Orthorhombic NbWB from first principles

The starting structure is a calculated one from the Alexandria database (agm003611634).

Method
Structure relaxed by r2SCAN in our DFT code. Relaxed separately: the hybrid HSE06 (our DFT code).

Computing times, on virtual CPUs of a shared AMD EPYC server
Method | k-points | One run
r2SCAN (our DFT code) | 11×11×11 | 55 s on 1 CPU
TM (VASP) | 11×11×11 | not given
r2SCAN+SOC (our DFT code) | 11×11×11 | 2.1 min on 6 CPUs
HSE06 (our DFT code) | 9×9×9 | 38 s on 6 CPUs
PBEsol+DMFT (w2dynamics) | 12×12×12 | not given
One run is the wall time to compute the 6-atom cell from scratch, at fixed geometry with those k-points, plus any analysis of its bands, orbitals and charges, which differs between methods. DMFT's k-points and times are for primitive cells, which can have fewer atoms, and one run covers its bands and all the iterations of its loop.

The plasma energy is the unscreened one, from the bands' slopes on the Fermi surface, which was sampled on a fine grid of its own, and not on the k-mesh. It is not the plasmon's energy, which is shifted by transitions between bands. Among metals that have been measured, Drude fits to optical data mostly come within 10% of such values for simple and noble metals. They are up to about 40% lower for transition metals and their compounds, and lower still for strongly correlated ones. The mean over directions is a root mean square. Spin-orbit coupling can matter with W: in tests on metals with 5d elements, it lowered the plasma energy by 5% typically and 17% at most. The resistivity is only the part that phonons cause in a perfect, ordered crystal, by the Boltzmann equation with harmonic phonons and no thermal expansion. In tests, half of 74 compounds measured 1.1 to 2 times r2SCAN's value, or 1.2 to 2.1 times PBEsol's, in part from their defects. A quarter measured more, carbides often several times as much, and a few about a third less than was computed. Spin-orbit coupling is left out, and can matter with W: in tests with Ta, W, Re, Ir and Pt, leaving it out put the resistivity 4 to 36% low. The mean over directions is the inverse of the mean conductivity, and is near a polycrystal's value. HSE06 tends to make a metal's bands too wide and its moments too large, so a GGA is often nearer to measurement.

Properties
Property | Method and value
Formation energy (eV/atom) | r2SCAN gives −0.555, HSE06 gives −0.611
Volume per atom (Å³) | r2SCAN gives 12.91, HSE06 gives 12.78
Resistivity from phonons at 300 K (mean over directions), in μΩ cm | r2SCAN gives 13.3
Drude plasma energy (mean over directions), in eV | r2SCAN gives 4.45

It has no band gap in r2SCAN, and the states at the Fermi level are mainly Nb d and W d. It has none in HSE06 either. With a finer grid through the Fermi surface, r2SCAN gives a Drude plasma energy (mean over directions) of 4.61 eV. Dynamical mean-field theory (PBEsol+DMFT in w2dynamics; U = 3 eV and J = 0.48 eV on Nb d) describes the paramagnet at 600 K. Such results depend on U and J. The paramagnet is a Fermi liquid. It has a mass enhancement of 1.0 and no large unscreened d moment.

Stability
At 0 K, r2SCAN finds no imaginary vibration in a supercell of 384 atoms.

Structure
data_NbWB
_symmetry_space_group_name_H-M 'Cmcm'
_symmetry_Int_Tables_number 63
_cell_length_a 3.26
_cell_length_b 14.951
_cell_length_c 3.179
_cell_angle_alpha 90
_cell_angle_beta 90
_cell_angle_gamma 90
loop_
_atom_site_label
_atom_site_fract_x
_atom_site_fract_y
_atom_site_fract_z
B1 0 0.5344 0.25
Nb1 0 0.0861 0.75
W1 0 0.7004 0.25